Relaxed structures: RuAl

Films of RuAl with (110) faces were cut to different thicknesses. Each has the bulk's composition, and bare surfaces. The in-plane lattice was held at the bulk's, and all atoms relaxed.

The (110) surface of RuAl (Pm-3m), 12.7 Å film, relaxed in PBE (Quantum ESPRESSO):
12
Lattice="3.0033 0 0 0 4.2473 0 0 0 23.6169" pbc="T T F"
Ru 1.502 0 6.522
Al 0 2.124 6.518
Al 0 0 8.62
Ru 1.502 2.124 8.64
Ru 1.502 0 10.737
Al 0 2.124 10.752
Al 0 0 12.865
Ru 1.502 2.124 12.879
Ru 1.502 0 14.977
Al 0 2.124 14.997
Al 0 0 17.099
Ru 1.502 2.124 17.095

The (110) surface of RuAl (Pm-3m), 17.0 Å film, relaxed in PBE (Quantum ESPRESSO):
16
Lattice="3.0033 0 0 0 4.2473 0 0 0 27.8636" pbc="T T F"
Ru 1.502 0 6.519
Al 0 2.124 6.516
Al 0 0 8.624
Ru 1.502 2.124 8.636
Ru 1.502 0 10.741
Al 0 2.124 10.745
Al 0 0 12.869
Ru 1.502 2.124 12.868
Ru 1.502 0 14.995
Al 0 2.124 14.995
Al 0 0 17.118
Ru 1.502 2.124 17.123
Ru 1.502 0 19.227
Al 0 2.124 19.24
Al 0 0 21.348
Ru 1.502 2.124 21.345
